NbTi3Si4 (Pmmm)

The starting structure is that of TiSi (Pmm2), with 1/4 of the Ti replaced by Nb in one ordered arrangement.

How was it computed?
The geometry is from PBEsol (VASP, 500 eV cutoff) under symmetry constraints. Values from the machine-learned potential PET-OMat-S and PBE (our DFT code) follow a separate relaxation.

Computing times, on virtual CPUs of a shared Intel Xeon (Granite Rapids) server
Method | k-points | One run
PBEsol (VASP) | 11×5×9 | not given
PBE (our DFT code) | 11×5×9 | 18 s on 1 CPU
r2SCAN+D3(BJ) (our DFT code) | 11×5×9 | 44 s on 1 CPU
PET-OMat-S | n/a | under 1 s on 1 CPU
One run is the wall time to compute the 8-atom cell from scratch, at fixed geometry with those k-points, plus any analysis of its bands, orbitals and charges, which differs between methods.

The density of states is a broadened average over interpolated bands, and can be 20% or more from the value at the Fermi level itself.

Where are the atoms?
Orthorhombic, Pmmm (No. 47), with a = 3.552 Å, b = 4.303 Å, c = 7.579 Å
Si 2q (0, 0, 0.248), 2t (1/2, 1/2, 0.245)
Ti 1d (1/2, 0, 1/2), 1b (1/2, 0, 0), 1e (0, 1/2, 0)
Nb 1g (0, 1/2, 1/2)

What is known of its stability?
At 0 K, PET-OMat-S finds it unstable, with imaginary vibration at the zone centre (down to 27i cm⁻¹).

What does the calculation predict?
Property | PBEsol | PET-OMat-S | PBE
Formation energy (eV/atom) | −0.569 | −0.487 | −0.486
Volume per atom (Å³) | 14.48 | 15.07 | 14.97
Bulk modulus (GPa) | n/a | 138 | n/a
Density of states at E_F (states/eV per atom) | 0.58 | n/a | 0.61

It has no band gap in PBEsol, and the states at the Fermi level are mainly Ti d.